Relaxed structures: PbSiPAs

Hydrostatic pressure was applied to PbSiPAs. The atoms and the lattice relaxed at each pressure.

PbSiPAs (R3m), at 2 GPa, relaxed in rev-vdW-DF2 (VASP):
{"group": "R3m", "cell": {"a": 3.399, "c": 27.192}, "sites": [["As", "3a", 0, 0, 0.4097], ["P", "3a", 0, 0, 0.8694], ["Pb", "3a", 0, 0, 0.9749], ["Si", "3a", 0, 0, 0.496]]}

PbSiPAs (R3m), at 4 GPa, relaxed in rev-vdW-DF2 (VASP):
{"group": "R3m", "cell": {"a": 3.366, "c": 26.923}, "sites": [["As", "3a", 0, 0, 0.409], ["P", "3a", 0, 0, 0.8698], ["Pb", "3a", 0, 0, 0.9753], ["Si", "3a", 0, 0, 0.4958]]}

PbSiPAs (R3m), at 8 GPa, relaxed in rev-vdW-DF2 (VASP):
{"group": "R3m", "cell": {"a": 3.308, "c": 26.526}, "sites": [["As", "3a", 0, 0, 0.4082], ["P", "3a", 0, 0, 0.8706], ["Pb", "3a", 0, 0, 0.9756], ["Si", "3a", 0, 0, 0.4956]]}
